Relaxed structures: HoFe2Sn2

In HoFe2Sn2, every Fe atom was replaced by Os or Ir. Each began in the structure of HoFe2Sn2, and the atoms and the lattice relaxed within its symmetry.

HoIr2Sn2 (I4/mmm), held on the lattice of HoFe2Sn2, spin-polarized, relaxed in PBEsol (VASP):
{"group": "I4/mmm", "cell": {"a": 4.092, "c": 11.749}, "sites": [["Ho", "2a", 0, 0, 0], ["Ir", "4d", 0, 0.5, 0.25], ["Sn", "4e", 0, 0, 0.3817]]}
